Relaxed structures: ZnCdP2S6

Biaxial strain was applied to a sheet of ZnCdP2S6 in its plane. Positive strain is tensile. Only the atoms relaxed in the strained cells.

A sheet of ZnCdP2S6, relaxed in PBE (GPAW):
10
Lattice="6.1458 -0.0002 0 -3.0727 5.3225 0 0 0 16.2699" pbc="T T F"
S 0.884 1.769 6.475
S -1.982 3.672 6.475
S 1.099 5.203 6.475
P 0 0 7.017
Cd 3.073 1.774 8.135
Zn 0 3.548 8.135
P 0 0 9.253
S -0.884 1.77 9.795
S 1.983 3.672 9.795
S -1.098 5.203 9.795

A sheet of ZnCdP2S6, -2% biaxial strain in its plane, relaxed in PBE (GPAW):
10
Lattice="6.0229 -0.0002 0 -3.0112 5.2161 0 0 0 16.2699" pbc="T T F"
S 0.879 1.757 6.454
S -1.929 3.576 6.454
S 1.051 5.099 6.454
P 0 0 7.012
Cd 3.011 1.739 8.135
Zn 0 3.477 8.135
P 0 0 9.258
S -0.879 1.757 9.816
S 1.93 3.576 9.816
S -1.05 5.099 9.816

A sheet of ZnCdP2S6, -1% biaxial strain in its plane, relaxed in PBE (GPAW):
10
Lattice="6.0843 -0.0002 0 -3.0419 5.2693 0 0 0 16.2699" pbc="T T F"
S 0.881 1.763 6.465
S -1.956 3.624 6.465
S 1.075 5.151 6.465
P 0 0 7.015
Cd 3.042 1.756 8.135
Zn 0 3.513 8.135
P 0 0 9.255
S -0.881 1.763 9.805
S 1.956 3.624 9.805
S -1.074 5.151 9.805

A sheet of ZnCdP2S6, +1% biaxial strain in its plane, relaxed in PBE (GPAW):
10
Lattice="6.2072 -0.0002 0 -3.1034 5.3757 0 0 0 16.2699" pbc="T T F"
S 0.887 1.775 6.484
S -2.01 3.72 6.484
S 1.123 5.256 6.484
P 0 0 7.019
Cd 3.104 1.792 8.135
Zn 0 3.584 8.135
P 0 0 9.251
S -0.887 1.775 9.786
S 2.01 3.72 9.786
S -1.123 5.256 9.786

A sheet of ZnCdP2S6, +2% biaxial strain in its plane, relaxed in PBE (GPAW):
10
Lattice="6.2687 -0.0002 0 -3.1341 5.429 0 0 0 16.2699" pbc="T T F"
S 0.891 1.78 6.493
S -2.038 3.767 6.493
S 1.147 5.31 6.493
P 0 0 7.021
Cd 3.134 1.809 8.135
Zn 0 3.619 8.135
P 0 0 9.249
S -0.891 1.78 9.777
S 2.038 3.767 9.777
S -1.147 5.31 9.777
